Computed properties of Hf2Bi3Sb3 (Cm)

Hf2Bi3Sb3 was modelled from HfBi3 (Cmcm) by replacing 50% of the Bi by Sb in an ordered pattern.

The geometry is from r2SCAN (our DFT code, 500 eV cutoff) under symmetry constraints. Values from the hybrid HSE06 (our DFT code) and PBEsol (our DFT code) follow a separate relaxation.

Computing times, on virtual CPUs of a shared AMD EPYC server
Method | k-points | One run
r2SCAN (our DFT code) | 9×9×4 | 4.5 min on 1 CPU
PBEsol (our DFT code) | 9×9×4 | 2.9 min on 1 CPU
OFR2 (VASP) | 9×9×4 | not given
SCAN (VASP) | 9×9×4 | not given
HISS (our DFT code) | 7×7×3 | 1.9 min on 6 CPUs
HSE06 (our DFT code) | 7×7×3 | 2 min on 6 CPUs
One run is the wall time to compute the 8-atom cell from scratch, at fixed geometry with those k-points, plus any analysis of its bands, orbitals and charges, which differs between methods.

HSE06 tends to make a metal's bands too wide and its moments too large, so a GGA is often nearer to measurement. The density of states is a broadened average over interpolated bands, and can be 20% or more from the value at the Fermi level itself.

The crystal is monoclinic (Cm). Its primitive cell in JSON:
{"lattice_angstrom": [[2.0299, -5.3159, 0.017], [2.0299, 5.3159, -0.017], [0.0, -0.0314, 9.8069]], "species": ["Hf", "Hf", "Bi", "Bi", "Bi", "Sb", "Sb", "Sb"], "fractional": [[0.7736, 0.2264, 0.2515], [0.2294, 0.7706, 0.7522], [0.0632, 0.9368, 0.2488], [0.6244, 0.3756, 0.5296], [0.3764, 0.6236, 0.027], [0.9333, 0.0667, 0.7503], [0.347, 0.653, 0.4698], [0.6527, 0.3473, 0.9708]]}

Property | r2SCAN | HSE06 | PBEsol
Formation energy (eV/atom) | −0.168 | −0.215 | −0.216
Volume per atom (Å³) | 26.46 | 26.04 | 25.54
Bulk modulus (GPa) | 70 | 74 | 75
Density of states within 0.4 eV of E_F (states/eV per atom) | 0.45 | 0.40 | 0.48

It has no band gap in r2SCAN, and the states at the Fermi level are mainly Hf d, Bi p and Sb p. It has none in HISS or HSE06 either.

At 0 K, PBEsol finds no imaginary vibration at the zone centre. Its r2SCAN energy of mixing from HfBi3 and HfSb3 in the Cmcm structure is +7 meV/atom.